Relaxed structures: TiS2

Sheets with different numbers of (0001) layers were taken from layered TiS2, stacked as in the bulk. Each sheet stands free in vacuum, and its atoms and in-plane lattice relaxed.

TiS2 (R3m), relaxed in r2SCAN+D3(BJ) (VASP):
{"group": "R3m", "cell": {"a": 3.329, "c": 17.918}, "sites": [["S", "3a", 0, 0, 0.5834], ["S", "3a", 0, 0, 0.7502], ["Ti", "3a", 0, 0, 0.0004]]}

TiS2 (R3m), relaxed in rev-vdW-DF2 (VASP):
{"group": "R3m", "cell": {"a": 3.326, "c": 17.687}, "sites": [["S", "3a", 0, 0, 0.2483], ["S", "3a", 0, 0, 0.4183], ["Ti", "3a", 0, 0, 0.9994]]}

A sheet of TiS2 (R3m), 1 layer, relaxed in r2SCAN+D3(BJ) (VASP):
3
Lattice="3.3315 0 0 -1.6658 2.8852 0 0 0 16.0076" pbc="T T F"
S 0 1.923 6.508
Ti 0 0 8.007
S 0 1.923 9.505

A sheet of TiS2 (R3m), 1 layer, relaxed in rev-vdW-DF2 (VASP):
3
Lattice="3.3191 0 0 -1.6595 2.8744 0 0 0 16.0076" pbc="T T F"
S 0 1.916 6.497
Ti 0 0 8.007
S 0 1.916 9.516

A sheet of TiS2 (R3m), 2 layers, relaxed in r2SCAN+D3(BJ) (VASP):
6
Lattice="3.3297 0 0 -1.6649 2.8836 0 0 0 21.9025" pbc="T T F"
S 0 1.922 6.44
Ti 0 0 7.941
S 0 1.922 9.435
S 1.665 0.961 12.473
Ti 0 1.922 13.969
S 1.665 0.961 15.467

A sheet of TiS2 (R3m), 2 layers, relaxed in rev-vdW-DF2 (VASP):
6
Lattice="3.3199 0 0 -1.6599 2.8751 0 0 0 21.9025" pbc="T T F"
S 0 1.917 6.441
Ti 0 0 7.953
S 0 1.917 9.46
S 1.66 0.958 12.447
Ti 0 1.917 13.957
S 1.66 0.958 15.466

A sheet of TiS2 (R3m), 3 layers, relaxed in r2SCAN+D3(BJ) (VASP):
9
Lattice="3.3293 0 0 -1.6647 2.8833 0 0 0 27.7975" pbc="T T F"
S 0 1.922 6.388
Ti 0 0 7.889
S 0 1.922 9.382
S 1.665 0.961 12.404
Ti 0 1.922 13.902
S 1.665 0.961 15.395
S 0 0 18.422
Ti 1.665 0.961 19.918
S 0 0 21.416

A sheet of TiS2 (R3m), 3 layers, relaxed in rev-vdW-DF2 (VASP):
9
Lattice="3.3207 0 0 -1.6603 2.8758 0 0 0 27.7975" pbc="T T F"
S 0 1.917 6.403
Ti 0 0 7.914
S 0 1.917 9.421
S 1.66 0.959 12.392
Ti 0 1.917 13.906
S 1.66 0.959 15.409
S 0 0 18.38
Ti 1.66 0.959 19.891
S 0 0 21.397

A sheet of TiS2 (R3m), 5 layers, relaxed in r2SCAN+D3(BJ) (VASP):
15
Lattice="3.3292 0 0 -1.6646 2.8832 0 0 0 39.5873" pbc="T T F"
S 0 1.922 6.27
Ti 0 0 7.771
S 0 1.922 9.265
S 1.665 0.961 12.294
Ti 0 1.922 13.792
S 1.665 0.961 15.284
S 0 0 18.304
Ti 1.665 0.961 19.803
S 0 0 21.293
S 0 1.922 24.307
Ti 0 0 25.807
S 0 1.922 27.298
S 1.665 0.961 30.324
Ti 0 1.922 31.82
S 1.665 0.961 33.318

A sheet of TiS2 (R3m), 5 layers, relaxed in rev-vdW-DF2 (VASP):
15
Lattice="3.3232 0 0 -1.6616 2.8779 0 0 0 39.5873" pbc="T T F"
S 0 1.919 6.411
Ti 0 0 7.921
S 0 1.919 9.427
S 1.662 0.959 12.367
Ti 0 1.919 13.879
S 1.662 0.959 15.379
S 0 0 18.288
Ti 1.662 0.959 19.802
S 0 0 21.299
S 0 1.919 24.21
Ti 0 0 25.726
S 0 1.919 27.221
S 1.662 0.959 30.164
Ti 0 1.919 31.676
S 1.662 0.959 33.179
